Relaxed structures: CrCuAl

One point defect at a time was put into CrCuAl: Cu-on-Al antisite; Cu vacancy; Al-on-Cu antisite. The perfect cell has 24 atoms. Its lattice was held, and the atoms relaxed.

A neutral Cu-on-Al antisite in CrCuAl (P4/nmm), 24-atom cell, spin-polarized, relaxed in r2SCAN (doubtful):
{"group": "I4mm", "cell": {"a": 5.885, "c": 17.03}, "sites": [["Al", "2a", 0, 0, 0.8678], ["Al", "4b", 0, 0.5, 0.3694], ["Al", "8c", 0.2486, 0.2486, 0.6291], ["Cr", "2a", 0, 0, 0.0355], ["Cr", "2a", 0, 0, 0.5364], ["Cr", "4b", 0, 0.5, 0.0354], ["Cr", "8c", 0.2492, 0.2492, 0.9637], ["Cu", "2a", 0, 0, 0.2062], ["Cu", "2a", 0, 0, 0.3755], ["Cu", "2a", 0, 0, 0.7122], ["Cu", "4b", 0, 0.5, 0.2095], ["Cu", "8c", 0.2426, 0.2426, 0.2917]]}

A neutral Cu-on-Al antisite in CrCuAl (P4/nmm), 24-atom cell, spin-polarized, relaxed in PBEsol:
{"group": "I4mm", "cell": {"a": 5.879, "c": 16.909}, "sites": [["Al", "2a", 0, 0, 0.8718], ["Al", "4b", 0, 0.5, 0.3732], ["Al", "8c", 0.2486, 0.2486, 0.626], ["Cr", "2a", 0, 0, 0.0323], ["Cr", "2a", 0, 0, 0.533], ["Cr", "4b", 0, 0.5, 0.0323], ["Cr", "8c", 0.25, 0.25, 0.9666], ["Cu", "2a", 0, 0, 0.205], ["Cu", "2a", 0, 0, 0.3768], ["Cu", "2a", 0, 0, 0.7116], ["Cu", "4b", 0, 0.5, 0.2083], ["Cu", "8c", 0.2424, 0.2424, 0.2928]]}

A neutral Cu-on-Al antisite in CrCuAl (P4/nmm), 24-atom cell, spin-polarized, relaxed in r2SCAN+rVV10 (doubtful):
{"group": "I4mm", "cell": {"a": 5.872, "c": 16.977}, "sites": [["Al", "2a", 0, 0, 0.8679], ["Al", "4b", 0, 0.5, 0.3694], ["Al", "8c", 0.2486, 0.2486, 0.629], ["Cr", "2a", 0, 0, 0.0354], ["Cr", "2a", 0, 0, 0.5362], ["Cr", "4b", 0, 0.5, 0.0353], ["Cr", "8c", 0.2493, 0.2493, 0.9638], ["Cu", "2a", 0, 0, 0.2064], ["Cu", "2a", 0, 0, 0.3754], ["Cu", "2a", 0, 0, 0.7122], ["Cu", "4b", 0, 0.5, 0.2095], ["Cu", "8c", 0.2426, 0.2426, 0.2917]]}

A neutral Cu vacancy in CrCuAl (P4/nmm), 24-atom cell, relaxed in r2SCAN:
{"group": "I4mm", "cell": {"a": 5.885, "c": 17.03}, "sites": [["Al", "2a", 0, 0, 0.3771], ["Al", "2a", 0, 0, 0.871], ["Al", "4b", 0, 0.5, 0.3728], ["Al", "8c", 0.2428, 0.2428, 0.1284], ["Cr", "2a", 0, 0, 0.0303], ["Cr", "2a", 0, 0, 0.5353], ["Cr", "4b", 0, 0.5, 0.0346], ["Cr", "8c", 0.2492, 0.2492, 0.9667], ["Cu", "2a", 0, 0, 0.7087], ["Cu", "4b", 0, 0.5, 0.2079], ["Cu", "8c", 0.2404, 0.2404, 0.2897]]}

A neutral Cu vacancy in CrCuAl (P4/nmm), 24-atom cell, relaxed in PBEsol:
{"group": "I4mm", "cell": {"a": 5.879, "c": 16.909}, "sites": [["Al", "2a", 0, 0, 0.3774], ["Al", "2a", 0, 0, 0.8703], ["Al", "4b", 0, 0.5, 0.3727], ["Al", "8c", 0.2418, 0.2418, 0.1287], ["Cr", "2a", 0, 0, 0.0298], ["Cr", "2a", 0, 0, 0.5356], ["Cr", "4b", 0, 0.5, 0.0345], ["Cr", "8c", 0.2491, 0.2491, 0.967], ["Cu", "2a", 0, 0, 0.7087], ["Cu", "4b", 0, 0.5, 0.2079], ["Cu", "8c", 0.2389, 0.2389, 0.2894]]}

A neutral Cu vacancy in CrCuAl (P4/nmm), 24-atom cell, relaxed in r2SCAN+rVV10:
{"group": "I4mm", "cell": {"a": 5.872, "c": 16.977}, "sites": [["Al", "2a", 0, 0, 0.377], ["Al", "2a", 0, 0, 0.8707], ["Al", "4b", 0, 0.5, 0.3726], ["Al", "8c", 0.2425, 0.2425, 0.1286], ["Cr", "2a", 0, 0, 0.0303], ["Cr", "2a", 0, 0, 0.5355], ["Cr", "4b", 0, 0.5, 0.0347], ["Cr", "8c", 0.2492, 0.2492, 0.9666], ["Cu", "2a", 0, 0, 0.7089], ["Cu", "4b", 0, 0.5, 0.2081], ["Cu", "8c", 0.2399, 0.2399, 0.2895]]}

A neutral Al-on-Cu antisite in CrCuAl (P4/nmm), 24-atom cell, relaxed in r2SCAN:
{"group": "I4mm", "cell": {"a": 5.885, "c": 17.03}, "sites": [["Al", "2a", 0, 0, 0.2132], ["Al", "2a", 0, 0, 0.3769], ["Al", "2a", 0, 0, 0.8756], ["Al", "4b", 0, 0.5, 0.3748], ["Al", "8c", 0.2423, 0.2423, 0.6231], ["Cr", "2a", 0, 0, 0.0379], ["Cr", "2a", 0, 0, 0.5319], ["Cr", "4b", 0, 0.5, 0.0336], ["Cr", "8c", 0.249, 0.249, 0.9657], ["Cu", "2a", 0, 0, 0.7098], ["Cu", "4b", 0, 0.5, 0.2071], ["Cu", "8c", 0.2496, 0.2496, 0.7922]]}

A neutral Al-on-Cu antisite in CrCuAl (P4/nmm), 24-atom cell, relaxed in PBEsol:
{"group": "I4mm", "cell": {"a": 5.879, "c": 16.909}, "sites": [["Al", "2a", 0, 0, 0.2128], ["Al", "2a", 0, 0, 0.3771], ["Al", "2a", 0, 0, 0.8756], ["Al", "4b", 0, 0.5, 0.3747], ["Al", "8c", 0.2419, 0.2419, 0.623], ["Cr", "2a", 0, 0, 0.0381], ["Cr", "2a", 0, 0, 0.5317], ["Cr", "4b", 0, 0.5, 0.0336], ["Cr", "8c", 0.2489, 0.2489, 0.9656], ["Cu", "2a", 0, 0, 0.7101], ["Cu", "4b", 0, 0.5, 0.207], ["Cu", "8c", 0.2498, 0.2498, 0.7924]]}

A neutral Al-on-Cu antisite in CrCuAl (P4/nmm), 24-atom cell, relaxed in r2SCAN+rVV10:
{"group": "I4mm", "cell": {"a": 5.872, "c": 16.977}, "sites": [["Al", "2a", 0, 0, 0.2131], ["Al", "2a", 0, 0, 0.3768], ["Al", "2a", 0, 0, 0.8754], ["Al", "4b", 0, 0.5, 0.3746], ["Al", "8c", 0.2422, 0.2422, 0.6232], ["Cr", "2a", 0, 0, 0.0379], ["Cr", "2a", 0, 0, 0.5319], ["Cr", "4b", 0, 0.5, 0.0337], ["Cr", "8c", 0.249, 0.249, 0.9656], ["Cu", "2a", 0, 0, 0.71], ["Cu", "4b", 0, 0.5, 0.2073], ["Cu", "8c", 0.2496, 0.2496, 0.7921]]}
